Computed properties of TaSbV2O10 (Amm2)

This crystal was modelled from TaNbV2O10 (Amm2; itself made from Ta2O5 by substitution) by replacing Nb by Sb.

How was it computed?
Structure relaxed by r2SCAN in our DFT code. Also run on that structure: G0W0@r2SCAN (VASP). Relaxed separately: PBEsol (VASP).

Computing times, on virtual CPUs of a shared AMD EPYC server
Method | k-points | One run
r2SCAN (our DFT code) | 4×4×4 | 66 s on 1 CPU
PBEsol (VASP) | 4×4×4 | not given
r2SCAN (our DFT code, second run) | 4×4×4 | 31 s on 1 CPU
TASK (VASP) | 4×4×4 | not given
HSE06 (VASP) | 2×3×3 | not given
DD-PBE0+SOC (our DFT code) | 2×3×3 | 5.3 min on 2 CPUs
G0W0@r2SCAN (VASP) | 2×3×3 | not given
evGW0@r2SCAN (VASP) | 2×2×2 | not given
One run is the wall time to compute the 14-atom cell from scratch, at fixed geometry with those k-points, plus any analysis of its bands, orbitals and charges, which differs between methods. One run of DD-PBE0+SOC (our DFT code) leaves out the run for its permittivity.

The G0W0@r2SCAN gap is rough, as its basis and k-mesh aren't fully converged. Spin-orbit coupling is left out of the properties listed below, though the crystal holds Sb.

What does the calculation predict?
Property | Method and value
Band gap (eV) | r2SCAN gives 1.99, G0W0@r2SCAN gives 3.30, PBEsol gives 1.63
Formation energy (eV/atom) | r2SCAN gives −2.225, PBEsol gives −2.123
Volume per atom (Å³) | r2SCAN gives 15.19, PBEsol gives 15.30
Harmonic-mean electron mass (m_e) | r2SCAN gives 2.081, PBEsol gives 1.994

In r2SCAN the gap is indirect; the valence edge is mainly O p; the conduction edge is mainly V d. The self-consistent evGW0@r2SCAN in the program VASP gives a band gap of 3.78 eV.

What is known of its stability?
At 0 K, r2SCAN finds a vibration that is very soft or unstable.

Where are the atoms?
The crystal is orthorhombic (Amm2). Its primitive cell in fractional coordinates:
a, b, c = 6.835, 5.683, 5.683 Å; α, β, γ = 74.43°, 90°, 90°
O 0 0.9937 0.9937
O 0.7061 0.189 0.189
O 0.2939 0.189 0.189
O 0 0.094 0.5447
O 0 0.5447 0.094
O 0.5 0.4906 0.4906
O 0.2052 0.6897 0.6897
O 0.7948 0.6897 0.6897
O 0.5 0.5872 0.035
O 0.5 0.035 0.5872
V 0 0.7969 0.7969
V 0.5 0.2963 0.2963
Sb 0 0.2031 0.2031
Ta 0.5 0.701 0.701